Computed properties of Hg3ZnSeTe3 (R3m)

Hg3ZnSeTe3 was built from Cd3ZnSeTe3 (R3m; itself made from Cd4SeTe3 by substitution) by replacing Cd by Hg.

PBE: plane-wave DFT (VASP), gave the structure
PET-MAD-S 1.6: machine-learned potential, relaxed for itself

Computing times, on virtual CPUs of a shared server
Method | k-points | One run
PBE (VASP) | 7×7×7 | 5 min on 1 CPU
LAK (VASP) | 7×7×7 | 21 min on 6 CPUs
PET-MAD-S 1.6 | n/a | under 1 s on 1 CPU
One run is the wall time to compute the 8-atom cell from scratch, at fixed geometry with those k-points, plus any analysis of its bands, orbitals and charges, which differs between methods.

The crystal is trigonal (R3m). Its primitive cell in JSON:
{"lattice_angstrom": [[-4.5559, 0.0, 0.0], [-2.278, -3.9455, 0.0], [2.278, 1.3152, 14.8628]], "species": ["Zn", "Se", "Hg", "Hg", "Hg", "Te", "Te", "Te"], "fractional": [[0.997, 0.997, 0.991], [0.9414, 0.9414, 0.8242], [0.2557, 0.2557, 0.7672], [0.5006, 0.5006, 0.5017], [0.7455, 0.7455, 0.2366], [0.1915, 0.1915, 0.5744], [0.4367, 0.4367, 0.3102], [0.6816, 0.6816, 0.0447]]}

Zn has 1 Se at 2.48 and 3 Te at 2.75 Å.

Formation energy (eV/atom): PBE gives −0.245, PET-MAD-S 1.6 gives −0.318
Volume per atom (Å³): PBE gives 33.40, PET-MAD-S 1.6 gives 32.21
Bulk modulus (GPa): PET-MAD-S 1.6 gives 42

It has no band gap in PBE.

At 0 K, PET-MAD-S 1.6 finds no imaginary vibration in a supercell of 32 atoms.